Relaxed structures: Cd3Zn3S4Se2

One point defect at a time was put into Cd3Zn3S4Se2: Se-on-S antisite (site 1 of 2); Cd vacancy (next to 2 S and 2 Se); Se interstitial. The perfect cell has 36 atoms. Its lattice was held, and the atoms relaxed.

Cd3Zn3S4Se2 (started in P1), relaxed in r2SCAN:
{"group": "C2", "cell": {"a": 12.898, "b": 5.679, "c": 8.117, "beta": 109.37}, "sites": [["Cd", "2b", 0, 0.4797, 0.5], ["Cd", "4c", 0.1671, 0.0097, 0.8399], ["S", "4c", 0.0071, 0.2514, 0.2353], ["S", "4c", 0.1566, 0.7493, 0.088], ["Se", "4c", 0.1747, 0.7494, 0.5774], ["Zn", "2a", 0, 0.504, 0], ["Zn", "4c", 0.16, 0.9981, 0.3207]]}

Cd3Zn3S4Se2 (P1), relaxed in PBEsol:
36
Lattice="3.7186 -2.8202 7.6107 -2.675 5.6404 7.5953 -6.3936 -8.4606 -0.0154" pbc="T T T"
Cd -5.166 -8.405 2.571
S -3.109 -7.055 3.127
S -3.109 -1.415 3.127
Zn -1.337 -2.796 3.798
S -5.959 -4.234 4.453
S 0.435 -1.414 4.468
Cd -3.903 -5.585 5.009
Cd -3.903 0.055 5.009
S -1.879 -4.221 5.586
S -1.879 1.419 5.586
Zn -0.151 -5.651 6.235
Zn -6.545 -2.831 6.22
Zn -0.151 -0.011 6.235
Se -4.702 -7.054 7.003
Se 1.692 -4.233 7.018
Se -4.702 -1.413 7.003
Cd -2.675 -8.576 7.595
Cd -2.675 -2.935 7.595
Cd -2.675 2.705 7.595
Se -0.648 -7.054 8.188
Se -7.042 -4.234 8.173
Se -0.648 -1.414 8.188
Zn -5.198 -5.651 8.956
Zn 1.195 -2.831 8.972
Zn -5.198 -0.011 8.956
S -3.471 -4.221 9.605
S 2.923 -1.401 9.62
S -3.471 1.419 9.605
Cd -1.447 -5.585 10.181
Cd -1.447 0.055 10.181
S 0.609 1.405 10.738
Zn -4.012 -8.437 11.393
Zn -4.012 -2.796 11.393
S -2.24 -1.414 12.063
Cd -0.185 2.876 12.619
S -4.554 -4.221 13.181

A neutral Se-on-S antisite (site 1 of 2) in Cd3Zn3S4Se2 (P1), 36-atom cell, relaxed in r2SCAN:
36
Lattice="3.7443 -2.8395 7.6632 -2.7047 5.6789 7.6532 -6.449 -8.5184 -0.01" pbc="T T T"
Cd -5.205 -8.464 2.595
S -3.148 -7.083 3.159
S -3.109 -1.419 3.155
Zn -1.332 -2.82 3.808
S -6.026 -4.269 4.509
S 0.439 -1.43 4.495
Cd -3.948 0.059 5.038
Cd -3.947 -5.611 5.062
S -1.885 -4.253 5.599
S -1.9 1.421 5.625
Zn -0.15 -5.672 6.3
Zn -6.609 -2.848 6.277
Zn -0.156 -0.016 6.267
Se -4.752 -7.121 7.041
Se -4.753 -1.418 7.043
Se 1.7 -4.248 7.071
Cd -2.673 -2.914 7.587
Cd -2.72 2.72 7.638
Cd -2.708 -8.631 7.68
Se -0.649 -7.113 8.242
Se -7.134 -4.265 8.232
Se -0.642 -1.408 8.244
Zn -5.324 -5.751 8.996
Zn 1.202 -2.845 9.035
Zn -5.248 -0.021 9.016
Se -3.511 -4.249 9.676
S 2.94 -1.413 9.704
S -3.513 1.422 9.663
Cd -1.404 -5.663 10.28
Cd -1.485 0.042 10.255
S 0.591 1.394 10.823
Zn -4.06 -8.498 11.486
Zn -4.08 -2.762 11.554
S -2.272 -1.403 12.178
Cd -0.19 2.897 12.709
S -4.611 -4.246 13.308

A neutral Se-on-S antisite (site 1 of 2) in Cd3Zn3S4Se2 (P1), 36-atom cell, relaxed in PBEsol:
36
Lattice="3.7186 -2.8202 7.6107 -2.675 5.6404 7.5953 -6.3936 -8.4606 -0.0154" pbc="T T T"
Cd -5.158 -8.407 2.572
S -3.124 -7.035 3.136
S -3.084 -1.41 3.133
Zn -1.317 -2.8 3.779
S -5.967 -4.24 4.467
S 0.444 -1.421 4.46
Cd -3.91 -5.571 5.022
Cd -3.909 0.058 5
S -1.867 -4.224 5.556
S -1.882 1.412 5.583
Zn -6.548 -2.828 6.222
Zn -0.15 -0.016 6.217
Zn -0.145 -5.634 6.252
Se -4.704 -7.074 6.986
Se 1.692 -4.219 7.022
Se -4.705 -1.409 6.989
Cd -2.642 -2.895 7.527
Cd -2.679 -8.575 7.622
Cd -2.69 2.701 7.58
Se -0.636 -7.066 8.181
Se -7.066 -4.236 8.165
Se -0.629 -1.399 8.183
Zn -5.272 -5.715 8.929
Zn -5.193 -0.021 8.95
Zn 1.201 -2.826 8.975
Se -3.472 -4.218 9.602
S 2.926 -1.403 9.636
S -3.471 1.414 9.588
Cd -1.383 -5.624 10.203
Cd -1.464 0.042 10.179
S 0.59 1.383 10.749
Zn -4.016 -8.439 11.399
Zn -4.036 -2.741 11.469
S -2.237 -1.394 12.085
Cd -0.178 2.878 12.617
S -4.564 -4.217 13.209

A neutral Cd vacancy (next to 2 S and 2 Se) in Cd3Zn3S4Se2 (P1), 36-atom cell, spin-polarized, relaxed in r2SCAN:
35
Lattice="3.7443 -2.8395 7.6632 -2.7047 5.6789 7.6532 -6.449 -8.5184 -0.01" pbc="T T T"
Cd -5.209 -8.417 2.591
S -3.14 -1.453 3.137
S -3.15 -7.061 3.245
Zn -1.352 -2.862 3.882
S -6.012 -4.225 4.452
S 0.456 -1.425 4.472
Cd -3.881 -5.478 5.144
Cd -3.918 -0.023 5.088
S -1.893 1.418 5.616
S -1.866 -4.12 5.762
Zn -0.196 -5.648 6.252
Zn -6.58 -2.864 6.285
Zn -0.158 -0.039 6.253
Se -4.776 -7.091 7.064
Se 1.721 -4.292 7.059
Se -4.695 -1.481 7.156
Cd -2.713 -8.615 7.633
Cd -2.695 2.691 7.669
Se -0.639 -7.119 8.236
Se -7.125 -4.258 8.246
Se -0.736 -1.511 8.152
Zn -5.215 -5.629 9.047
Zn 1.159 -2.876 9.005
Zn -5.242 -0.032 9.092
S -3.544 -4.115 9.553
S 2.9 -1.411 9.662
S -3.491 1.399 9.707
Cd -1.558 -5.52 10.164
Cd -1.472 -0.054 10.226
S 0.59 1.385 10.773
Zn -4.056 -2.859 11.434
Zn -4.053 -8.488 11.471
S -2.26 -1.472 12.188
Cd -0.185 2.866 12.696
S -4.585 -4.267 13.284

A neutral Cd vacancy (next to 2 S and 2 Se) in Cd3Zn3S4Se2 (P1), 36-atom cell, spin-polarized, relaxed in PBEsol (doubtful):
35
Lattice="3.7186 -2.8202 7.6107 -2.675 5.6404 7.5953 -6.3936 -8.4606 -0.0154" pbc="T T T"
Cd -5.178 -8.362 2.576
S -3.114 -1.421 3.123
S -3.118 -7.02 3.184
Zn -1.345 -2.846 3.849
S -5.95 -4.197 4.425
S 0.449 -1.41 4.457
Cd -3.842 -5.467 5.071
Cd -3.913 -0.031 5.091
S -1.881 1.409 5.585
S -1.871 -4.098 5.719
Zn -0.196 -5.603 6.191
Zn -6.457 -2.8 6.247
Zn -0.177 -0.066 6.277
Se -4.728 -7.036 7.004
Se 1.7 -4.24 7.021
Se -4.516 -1.553 7.118
Cd -2.678 -8.548 7.579
Cd -2.67 2.685 7.611
Se -0.851 -1.571 8.072
Se -0.62 -7.057 8.174
Se -7.05 -4.216 8.179
Zn 1.095 -2.802 8.943
Zn -5.168 -0.064 8.942
Zn -5.154 -5.59 8.984
S -3.479 -4.094 9.477
S 2.876 -1.392 9.592
S -3.452 1.389 9.622
Cd -1.516 -5.492 10.107
Cd -1.426 -0.058 10.104
S 0.59 1.389 10.705
Zn -4.002 -2.836 11.345
Zn -4.012 -8.426 11.395
S -2.224 -1.441 12.078
Cd -0.169 2.862 12.611
S -4.52 -4.231 13.191

A neutral Se interstitial in Cd3Zn3S4Se2 (P1), 36-atom cell, relaxed in r2SCAN:
37
Lattice="3.7443 -2.8395 7.6632 -2.7047 5.6789 7.6532 -6.449 -8.5184 -0.01" pbc="T T T"
Se -4.499 -5.024 1.512
Cd -5.245 -8.313 2.586
S -3.198 -1.406 3.046
S -3.077 -7.163 3.27
Zn -1.357 -2.702 3.651
S 0.416 -1.365 4.433
S -6.117 -4.251 4.641
Cd -3.964 -5.582 5.049
Cd -3.943 0.011 5.023
S -1.936 -4.1 5.4
S -1.968 1.436 5.579
Zn -0.028 -5.456 5.908
Zn -0.25 -0.003 6.206
Zn -6.641 -2.836 6.408
Se -4.932 -7.057 7.02
Se 1.748 -4.183 6.973
Se -4.688 -1.473 7.049
Cd -2.961 -8.665 7.609
Se -1.496 -6.205 7.617
Cd -2.674 -3.096 7.629
Cd -2.698 2.768 7.574
Se -0.718 -1.437 8.143
Se -7.165 -4.226 8.326
Zn 1.105 -2.838 8.947
Zn -5.286 -5.648 9.024
Zn -4.957 -0.183 9.098
S -3.421 1.459 9.61
S -3.58 -4.208 9.736
S 2.8 -1.424 9.7
Cd -1.38 0.071 10.151
Cd -1.572 -5.563 10.46
S 0.61 1.462 10.807
Zn 2.354 0.051 11.489
Zn -4.023 -2.827 11.573
S -2.199 -1.414 12.037
Cd -0.176 3.015 12.638
S -4.58 -4.21 13.366

A neutral Se interstitial in Cd3Zn3S4Se2 (P1), 36-atom cell, relaxed in PBEsol:
37
Lattice="3.7186 -2.8202 7.6107 -2.675 5.6404 7.5953 -6.3936 -8.4606 -0.0154" pbc="T T T"
Se -4.474 -5.01 1.51
Cd -5.199 -8.254 2.559
S -3.167 -1.4 3.029
S -3.056 -7.106 3.234
Zn -1.337 -2.685 3.632
S 0.421 -1.353 4.399
S -6.054 -4.222 4.6
Cd -3.921 -5.54 5.007
Cd -3.909 0.008 4.98
S -1.907 -4.082 5.37
S -1.951 1.428 5.536
Zn -0.015 -5.433 5.877
Zn -0.245 0 6.159
Zn -6.582 -2.817 6.353
Se 1.741 -4.155 6.93
Se -4.882 -7.004 6.961
Se -4.639 -1.467 6.992
Cd -2.93 -8.607 7.544
Cd -2.664 2.747 7.517
Se -1.508 -6.15 7.558
Cd -2.641 -3.077 7.573
Se -0.705 -1.424 8.085
Se -7.094 -4.199 8.258
Zn 1.102 -2.819 8.891
Zn -5.227 -5.61 8.956
Zn -4.907 -0.17 9.018
S -3.38 1.453 9.54
S 2.787 -1.412 9.629
S -3.534 -4.179 9.66
Cd -1.36 0.073 10.08
Cd -1.542 -5.532 10.373
S 0.61 1.453 10.732
Zn -4.047 -8.407 11.392
Zn -3.983 -2.804 11.48
S -2.169 -1.407 11.945
Cd -0.167 2.992 12.549
S -4.535 -4.182 13.259
